Relaxed structures: CaYCuGa

In CaYCuGa, every Ga atom was replaced by Al, Si or Zn. Each began in the structure of CaYCuGa, and the atoms and the lattice relaxed within its symmetry.

CaYCuGa (F-43m), relaxed in PBEsol (our DFT code):
{"group": "F-43m", "cell": {"a": 7.013}, "sites": [["Ca", "4a", 0, 0, 0], ["Cu", "4c", 0.25, 0.25, 0.25], ["Ga", "4d", 0.25, 0.25, 0.75], ["Y", "4b", 0, 0, 0.5]]}

CaYCuGa (F-43m), relaxed in SG4 (VASP):
{"group": "F-43m", "cell": {"a": 7.032}, "sites": [["Ca", "4a", 0, 0, 0], ["Cu", "4c", 0.25, 0.25, 0.25], ["Ga", "4d", 0.25, 0.25, 0.75], ["Y", "4b", 0, 0, 0.5]]}

CaYCuGa (F-43m), relaxed in PBEsol+SOC (VASP):
{"group": "F-43m", "cell": {"a": 7.016}, "sites": [["Ca", "4a", 0, 0, 0], ["Cu", "4c", 0.25, 0.25, 0.25], ["Ga", "4d", 0.25, 0.25, 0.75], ["Y", "4b", 0, 0, 0.5]]}

CaYCuGa (F-43m), relaxed in r2SCAN+rVV10 (VASP):
{"group": "F-43m", "cell": {"a": 7.071}, "sites": [["Ca", "4a", 0, 0, 0], ["Cu", "4c", 0.25, 0.25, 0.25], ["Ga", "4d", 0.25, 0.25, 0.75], ["Y", "4b", 0, 0, 0.5]]}

CaYCuGa (F-43m), relaxed in HSEsol (our DFT code):
{"group": "F-43m", "cell": {"a": 7.063}, "sites": [["Ca", "4a", 0, 0, 0], ["Cu", "4c", 0.25, 0.25, 0.25], ["Ga", "4d", 0.25, 0.25, 0.75], ["Y", "4b", 0, 0, 0.5]]}

CaYCuGa (F-43m), relaxed in HSE06 (our DFT code):
{"group": "F-43m", "cell": {"a": 7.15}, "sites": [["Ca", "4a", 0, 0, 0], ["Cu", "4c", 0.25, 0.25, 0.25], ["Ga", "4d", 0.25, 0.25, 0.75], ["Y", "4b", 0, 0, 0.5]]}

CaYCuGa (F-43m), relaxed in WC (SIESTA):
{"group": "F-43m", "cell": {"a": 7.0}, "sites": [["Ca", "4a", 0, 0, 0], ["Cu", "4c", 0.25, 0.25, 0.25], ["Ga", "4d", 0.25, 0.25, 0.75], ["Y", "4b", 0, 0, 0.5]]}

CaYCuAl (F-43m), relaxed in PBEsol (our DFT code):
{"group": "F-43m", "cell": {"a": 7.094}, "sites": [["Al", "4d", 0.25, 0.25, 0.75], ["Ca", "4a", 0, 0, 0], ["Cu", "4c", 0.25, 0.25, 0.25], ["Y", "4b", 0, 0, 0.5]]}

CaYCuAl (F-43m), relaxed in PBEsol+SOC (VASP):
{"group": "F-43m", "cell": {"a": 7.098}, "sites": [["Al", "4d", 0.25, 0.25, 0.75], ["Ca", "4a", 0, 0, 0], ["Cu", "4c", 0.25, 0.25, 0.25], ["Y", "4b", 0, 0, 0.5]]}

CaYCuAl (F-43m), relaxed in r2SCAN+rVV10 (VASP):
{"group": "F-43m", "cell": {"a": 7.161}, "sites": [["Al", "4d", 0.25, 0.25, 0.75], ["Ca", "4a", 0, 0, 0], ["Cu", "4c", 0.25, 0.25, 0.25], ["Y", "4b", 0, 0, 0.5]]}

CaYCuAl (F-43m), relaxed in HSEsol (our DFT code):
{"group": "F-43m", "cell": {"a": 7.15}, "sites": [["Al", "4d", 0.25, 0.25, 0.75], ["Ca", "4a", 0, 0, 0], ["Cu", "4c", 0.25, 0.25, 0.25], ["Y", "4b", 0, 0, 0.5]]}

CaYCuAl (F-43m), relaxed in HSE06 (our DFT code):
{"group": "F-43m", "cell": {"a": 7.228}, "sites": [["Al", "4d", 0.25, 0.25, 0.75], ["Ca", "4a", 0, 0, 0], ["Cu", "4c", 0.25, 0.25, 0.25], ["Y", "4b", 0, 0, 0.5]]}

CaYCuSi (F-43m), relaxed in PBEsol (our DFT code):
{"group": "F-43m", "cell": {"a": 6.934}, "sites": [["Ca", "4a", 0, 0, 0], ["Cu", "4c", 0.25, 0.25, 0.25], ["Si", "4d", 0.25, 0.25, 0.75], ["Y", "4b", 0, 0, 0.5]]}

CaYCuSi (F-43m), relaxed in PBEsol+SOC (VASP):
{"group": "F-43m", "cell": {"a": 6.936}, "sites": [["Ca", "4a", 0, 0, 0], ["Cu", "4c", 0.25, 0.25, 0.25], ["Si", "4d", 0.25, 0.25, 0.75], ["Y", "4b", 0, 0, 0.5]]}

CaYCuSi (F-43m), relaxed in r2SCAN+rVV10 (VASP):
{"group": "F-43m", "cell": {"a": 6.997}, "sites": [["Ca", "4a", 0, 0, 0], ["Cu", "4c", 0.25, 0.25, 0.25], ["Si", "4d", 0.25, 0.25, 0.75], ["Y", "4b", 0, 0, 0.5]]}

CaYCuSi (F-43m), relaxed in HSEsol (our DFT code):
{"group": "F-43m", "cell": {"a": 6.964}, "sites": [["Ca", "4a", 0, 0, 0], ["Cu", "4c", 0.25, 0.25, 0.25], ["Si", "4d", 0.25, 0.25, 0.75], ["Y", "4b", 0, 0, 0.5]]}

CaYCuSi (F-43m), relaxed in HSE06 (our DFT code):
{"group": "F-43m", "cell": {"a": 7.037}, "sites": [["Ca", "4a", 0, 0, 0], ["Cu", "4c", 0.25, 0.25, 0.25], ["Si", "4d", 0.25, 0.25, 0.75], ["Y", "4b", 0, 0, 0.5]]}

CaYCuZn (F-43m), relaxed in PBEsol (our DFT code):
{"group": "F-43m", "cell": {"a": 6.988}, "sites": [["Ca", "4a", 0, 0, 0], ["Cu", "4c", 0.25, 0.25, 0.25], ["Y", "4b", 0, 0, 0.5], ["Zn", "4d", 0.25, 0.25, 0.75]]}

CaYCuZn (F-43m), relaxed in SG4 (VASP):
{"group": "F-43m", "cell": {"a": 7.011}, "sites": [["Ca", "4a", 0, 0, 0], ["Cu", "4c", 0.25, 0.25, 0.25], ["Y", "4b", 0, 0, 0.5], ["Zn", "4d", 0.25, 0.25, 0.75]]}

CaYCuZn (F-43m), relaxed in PBEsol+SOC (VASP):
{"group": "F-43m", "cell": {"a": 6.991}, "sites": [["Ca", "4a", 0, 0, 0], ["Cu", "4c", 0.25, 0.25, 0.25], ["Y", "4b", 0, 0, 0.5], ["Zn", "4d", 0.25, 0.25, 0.75]]}

CaYCuZn (F-43m), relaxed in r2SCAN+rVV10 (VASP):
{"group": "F-43m", "cell": {"a": 7.049}, "sites": [["Ca", "4a", 0, 0, 0], ["Cu", "4c", 0.25, 0.25, 0.25], ["Y", "4b", 0, 0, 0.5], ["Zn", "4d", 0.25, 0.25, 0.75]]}

CaYCuZn (F-43m), relaxed in HSEsol (our DFT code):
{"group": "F-43m", "cell": {"a": 7.061}, "sites": [["Ca", "4a", 0, 0, 0], ["Cu", "4c", 0.25, 0.25, 0.25], ["Y", "4b", 0, 0, 0.5], ["Zn", "4d", 0.25, 0.25, 0.75]]}

CaYCuZn (F-43m), relaxed in HSE06 (our DFT code):
{"group": "F-43m", "cell": {"a": 7.156}, "sites": [["Ca", "4a", 0, 0, 0], ["Cu", "4c", 0.25, 0.25, 0.25], ["Y", "4b", 0, 0, 0.5], ["Zn", "4d", 0.25, 0.25, 0.75]]}

CaYCuZn (F-43m), relaxed in WC (SIESTA):
{"group": "F-43m", "cell": {"a": 6.951}, "sites": [["Ca", "4a", 0, 0, 0], ["Cu", "4c", 0.25, 0.25, 0.25], ["Y", "4b", 0, 0, 0.5], ["Zn", "4d", 0.25, 0.25, 0.75]]}

CaYCuAl (F-43m), held on the lattice of CaYCuGa, relaxed in r2SCAN (our DFT code):
{"group": "F-43m", "cell": {"a": 7.092}, "sites": [["Al", "4d", 0.25, 0.25, 0.75], ["Ca", "4a", 0, 0, 0], ["Cu", "4c", 0.25, 0.25, 0.25], ["Y", "4b", 0, 0, 0.5]]}

CaYCuAl (F-43m), held on the lattice of CaYCuGa, relaxed in PBEsol (our DFT code):
{"group": "F-43m", "cell": {"a": 7.013}, "sites": [["Al", "4d", 0.25, 0.25, 0.75], ["Ca", "4a", 0, 0, 0], ["Cu", "4c", 0.25, 0.25, 0.25], ["Y", "4b", 0, 0, 0.5]]}

CaYCuAl (F-43m), held on the lattice of CaYCuGa, relaxed in PBEsol+SOC (VASP):
{"group": "F-43m", "cell": {"a": 7.016}, "sites": [["Al", "4d", 0.25, 0.25, 0.75], ["Ca", "4a", 0, 0, 0], ["Cu", "4c", 0.25, 0.25, 0.25], ["Y", "4b", 0, 0, 0.5]]}

CaYCuAl (F-43m), held on the lattice of CaYCuGa, relaxed in r2SCAN+rVV10 (VASP):
{"group": "F-43m", "cell": {"a": 7.07}, "sites": [["Al", "4d", 0.25, 0.25, 0.75], ["Ca", "4a", 0, 0, 0], ["Cu", "4c", 0.25, 0.25, 0.25], ["Y", "4b", 0, 0, 0.5]]}

CaYCuAl (F-43m), held on the lattice of CaYCuGa, relaxed in HSEsol (our DFT code):
{"group": "F-43m", "cell": {"a": 7.063}, "sites": [["Al", "4d", 0.25, 0.25, 0.75], ["Ca", "4a", 0, 0, 0], ["Cu", "4c", 0.25, 0.25, 0.25], ["Y", "4b", 0, 0, 0.5]]}

CaYCuAl (F-43m), held on the lattice of CaYCuGa, relaxed in HSE06 (our DFT code):
{"group": "F-43m", "cell": {"a": 7.15}, "sites": [["Al", "4d", 0.25, 0.25, 0.75], ["Ca", "4a", 0, 0, 0], ["Cu", "4c", 0.25, 0.25, 0.25], ["Y", "4b", 0, 0, 0.5]]}
